Relaxed structures: Ni2CuAl5

In Ni2CuAl5, every Ni atom was replaced by Co, Ru, Rh or Pt. Each began in the structure of Ni2CuAl5, and the atoms and the lattice relaxed within its symmetry.

Ni2CuAl5 (Pm), relaxed in rSCAN (VASP):
{"group": "Pm", "cell": {"a": 4.401, "b": 2.855, "c": 8.676, "beta": 104.37}, "sites": [["Al", "1a", 0.0109, 0, 0.0089], ["Al", "1a", 0.2245, 0, 0.754], ["Al", "1b", 0.3444, 0.5, 0.2657], ["Al", "1b", 0.7074, 0.5, 0.7339], ["Al", "1b", 0.9354, 0.5, 0.4801], ["Cu", "1b", 0.5209, 0.5, 0.0024], ["Ni", "1a", 0.4191, 0, 0.5046], ["Ni", "1a", 0.8374, 0, 0.2505]]}

Ni2CuAl5 (Pm), relaxed in PBE (CP2K):
{"group": "Pm", "cell": {"a": 4.385, "b": 2.947, "c": 8.708, "beta": 103.76}, "sites": [["Al", "1a", 0.0124, 0, 0.0092], ["Al", "1a", 0.2257, 0, 0.754], ["Al", "1b", 0.3388, 0.5, 0.265], ["Al", "1b", 0.707, 0.5, 0.7333], ["Al", "1b", 0.9381, 0.5, 0.4803], ["Cu", "1b", 0.5229, 0.5, 0.0028], ["Ni", "1a", 0.4234, 0, 0.5025], ["Ni", "1a", 0.8318, 0, 0.2529]]}

Co2CuAl5 (Pm), relaxed in rSCAN (VASP):
{"group": "Pm", "cell": {"a": 4.342, "b": 2.801, "c": 8.706, "beta": 102.81}, "sites": [["Al", "1a", 0.0076, 0, 0.0124], ["Al", "1a", 0.2246, 0, 0.7534], ["Al", "1b", 0.3441, 0.5, 0.2683], ["Al", "1b", 0.7064, 0.5, 0.7308], ["Al", "1b", 0.9381, 0.5, 0.4777], ["Co", "1a", 0.431, 0, 0.5048], ["Co", "1a", 0.8328, 0, 0.2523], ["Cu", "1b", 0.5153, 0.5, 0.0002]]}

Co2CuAl5 (Pm), relaxed in PBE (CP2K):
{"group": "Pm", "cell": {"a": 4.375, "b": 2.836, "c": 8.803, "beta": 102.75}, "sites": [["Al", "1a", 0.0086, 0, 0.0118], ["Al", "1a", 0.2252, 0, 0.7538], ["Al", "1b", 0.3433, 0.5, 0.2684], ["Al", "1b", 0.7071, 0.5, 0.7308], ["Al", "1b", 0.9372, 0.5, 0.4777], ["Co", "1a", 0.4299, 0, 0.5049], ["Co", "1a", 0.8322, 0, 0.2518], ["Cu", "1b", 0.5166, 0.5, 0.0007]]}

Ru2CuAl5 (started in Pmm2), relaxed in rSCAN (VASP):
{"group": "Pm", "cell": {"a": 4.109, "b": 3.113, "c": 8.598, "beta": 90.01}, "sites": [["Al", "1a", 0.5, 0, 0.2693], ["Al", "1a", 0.9998, 0, 0.9711], ["Al", "1b", 0.0002, 0.5, 0.7185], ["Al", "1b", 0.5001, 0.5, 0.5311], ["Al", "1b", 0, 0.5, 0.2331], ["Cu", "1b", 0.4996, 0.5, 0.0386], ["Ru", "1a", 0.0001, 0, 0.4699], ["Ru", "1a", 0.5002, 0, 0.7684]]}

Ru2CuAl5 (started in Pmm2), relaxed in PBE (CP2K):
{"group": "Pm", "cell": {"a": 4.139, "b": 3.147, "c": 8.684, "beta": 90.0}, "sites": [["Al", "1a", 0.4999, 0, 0.2704], ["Al", "1a", 0.9999, 0, 0.9705], ["Al", "1b", 0.0001, 0.5, 0.7179], ["Al", "1b", 0.5001, 0.5, 0.5315], ["Al", "1b", 0.9999, 0.5, 0.2324], ["Cu", "1b", 0.4998, 0.5, 0.0388], ["Ru", "1a", 0.0001, 0, 0.4694], ["Ru", "1a", 0.5001, 0, 0.769]]}

Rh2CuAl5 (Pm), relaxed in rSCAN (VASP):
{"group": "Pm", "cell": {"a": 4.422, "b": 2.909, "c": 8.91, "beta": 102.36}, "sites": [["Al", "1a", 0.0053, 0, 0.0066], ["Al", "1a", 0.2291, 0, 0.7574], ["Al", "1b", 0.3387, 0.5, 0.2605], ["Al", "1b", 0.7166, 0.5, 0.7402], ["Al", "1b", 0.9374, 0.5, 0.4841], ["Cu", "1b", 0.5097, 0.5, 0.993], ["Rh", "1a", 0.4337, 0, 0.5069], ["Rh", "1a", 0.8295, 0, 0.2512]]}

Rh2CuAl5 (Pm), relaxed in PBE (CP2K):
{"group": "Pm", "cell": {"a": 4.46, "b": 2.935, "c": 8.985, "beta": 102.18}, "sites": [["Al", "1a", 0.0061, 0, 0.0061], ["Al", "1a", 0.2295, 0, 0.7579], ["Al", "1b", 0.3382, 0.5, 0.2601], ["Al", "1b", 0.7171, 0.5, 0.7398], ["Al", "1b", 0.9362, 0.5, 0.4846], ["Cu", "1b", 0.5117, 0.5, 0.994], ["Rh", "1a", 0.4313, 0, 0.5063], ["Rh", "1a", 0.83, 0, 0.2513]]}

Pt2CuAl5 (Pm), relaxed in rSCAN (VASP):
{"group": "Pm", "cell": {"a": 4.448, "b": 3.083, "c": 8.762, "beta": 102.53}, "sites": [["Al", "1a", 0.0108, 0, 0.0047], ["Al", "1a", 0.2313, 0, 0.7575], ["Al", "1b", 0.3297, 0.5, 0.2544], ["Al", "1b", 0.7235, 0.5, 0.7438], ["Al", "1b", 0.9423, 0.5, 0.4891], ["Cu", "1b", 0.5081, 0.5, 0.9928], ["Pt", "1a", 0.43, 0, 0.505], ["Pt", "1a", 0.8242, 0, 0.2528]]}

Pt2CuAl5 (Pm), relaxed in PBE (CP2K):
{"group": "Pm", "cell": {"a": 4.469, "b": 3.137, "c": 8.816, "beta": 102.57}, "sites": [["Al", "1a", 0.0079, 0, 0.0038], ["Al", "1a", 0.232, 0, 0.7582], ["Al", "1b", 0.3299, 0.5, 0.2542], ["Al", "1b", 0.7221, 0.5, 0.7424], ["Al", "1b", 0.9438, 0.5, 0.4895], ["Cu", "1b", 0.5089, 0.5, 0.9941], ["Pt", "1a", 0.4299, 0, 0.5041], ["Pt", "1a", 0.8254, 0, 0.2537]]}

Pt2CuAl5 (Pm), held on the lattice of Ni2CuAl5, relaxed in PBEsol (VASP):
{"group": "Pm", "cell": {"a": 4.394, "b": 2.868, "c": 8.686, "beta": 104.46}, "sites": [["Al", "1a", 0.0058, 0, 0.0014], ["Al", "1a", 0.2327, 0, 0.7591], ["Al", "1b", 0.3302, 0.5, 0.2507], ["Al", "1b", 0.73, 0.5, 0.7477], ["Al", "1b", 0.9403, 0.5, 0.4946], ["Cu", "1b", 0.5015, 0.5, 0.9924], ["Pt", "1a", 0.4348, 0, 0.5062], ["Pt", "1a", 0.8247, 0, 0.2479]]}

Pt2CuAl5 (Pm), held on the lattice of Ni2CuAl5, relaxed in rSCAN (VASP):
{"group": "Pm", "cell": {"a": 4.399, "b": 2.856, "c": 8.673, "beta": 104.36}, "sites": [["Al", "1a", 0.0061, 0, 0.0014], ["Al", "1a", 0.2317, 0, 0.7586], ["Al", "1b", 0.3292, 0.5, 0.2501], ["Al", "1b", 0.7315, 0.5, 0.7486], ["Al", "1b", 0.9414, 0.5, 0.4952], ["Cu", "1b", 0.5, 0.5, 0.9911], ["Pt", "1a", 0.4362, 0, 0.507], ["Pt", "1a", 0.8239, 0, 0.248]]}

Pt2CuAl5 (Pm), held on the lattice of Ni2CuAl5, relaxed in PBE (CP2K):
{"group": "Pm", "cell": {"a": 4.384, "b": 2.948, "c": 8.707, "beta": 103.75}, "sites": [["Al", "1a", 0.0067, 0, 0.001], ["Al", "1a", 0.2328, 0, 0.7589], ["Al", "1b", 0.3262, 0.5, 0.2505], ["Al", "1b", 0.7297, 0.5, 0.7472], ["Al", "1b", 0.9424, 0.5, 0.4947], ["Cu", "1b", 0.5037, 0.5, 0.9922], ["Pt", "1a", 0.4355, 0, 0.5055], ["Pt", "1a", 0.8231, 0, 0.2499]]}
